Relaxed structures: LiAg2Ge

The outermost plane of Ag on both faces of a (110) film of LiAg2Ge was replaced by Mg, Pd or In. The film has 16 atoms in its cell. They relaxed, at the in-plane lattice that an earlier step gave it.

A (110) film of LiAg2Ge, about 9 Å thick, relaxed in PBE (GPAW):
16
Lattice="4.5468 0 0 0 6.4301 0 0 0 19.8208" pbc="T T F"
Li 2.273 0 6.414
Ge 2.273 3.215 6.373
Ag 0 1.735 6.664
Ag 0 4.695 6.664
Ge 0 0 8.738
Ag 2.273 1.691 8.682
Ag 2.273 4.739 8.682
Li 0 3.215 8.984
Li 2.273 0 10.837
Ag 0 1.524 11.139
Ge 2.273 3.215 11.082
Ag 0 4.906 11.139
Ag 2.273 1.48 13.157
Ag 2.273 4.95 13.157
Ge 0 0 13.447
Li 0 3.215 13.407

A (110) film of LiAg2Ge, about 9 Å thick, with Mg for the outermost Ag, relaxed in PBE (GPAW):
16
Lattice="4.5468 0 0 0 6.4301 0 0 0 20.0754" pbc="T T F"
Mg 0 1.673 6.416
Mg 0 4.757 6.416
Ge 2.273 3.215 6.612
Li 2.273 0 6.871
Ge 0 0 8.774
Ag 2.273 1.691 8.949
Ag 2.273 4.739 8.949
Li 0 3.215 9.01
Li 2.273 0 11.066
Ag 0 1.524 11.127
Ag 0 4.906 11.127
Ge 2.273 3.215 11.301
Li 0 3.215 13.204
Ge 0 0 13.464
Mg 2.273 1.542 13.66
Mg 2.273 4.888 13.66

A (110) film of LiAg2Ge, about 9 Å thick, with Pd for the outermost Ag, relaxed in PBE (GPAW):
16
Lattice="4.5468 0 0 0 6.4301 0 0 0 20.0754" pbc="T T F"
Li 2.273 0 6.576
Ge 2.273 3.215 6.605
Pd 0 1.834 6.965
Pd 0 4.596 6.965
Ge 0 0 8.707
Ag 2.273 1.65 8.87
Ag 2.273 4.78 8.87
Li 0 3.215 9.117
Li 2.273 0 10.958
Ag 0 1.565 11.205
Ag 0 4.865 11.205
Ge 2.273 3.215 11.369
Pd 2.273 1.381 13.111
Pd 2.273 5.049 13.111
Ge 0 0 13.471
Li 0 3.215 13.499

A (110) film of LiAg2Ge, about 9 Å thick, with In for the outermost Ag, relaxed in PBE (GPAW):
16
Lattice="4.5468 0 0 0 6.4301 0 0 0 20.0754" pbc="T T F"
Li 2.273 0 5.746
Ge 2.273 3.215 5.886
In 0 1.551 6.577
In 0 4.879 6.577
Ag 2.273 1.566 8.467
Ag 2.273 4.865 8.467
Li 0 3.215 9.217
Ge 0 0 9.257
Ge 2.273 3.215 10.818
Li 2.273 0 10.858
Ag 0 1.65 11.608
Ag 0 4.781 11.608
In 2.273 1.664 13.499
In 2.273 4.766 13.499
Ge 0 0 14.19
Li 0 3.215 14.329
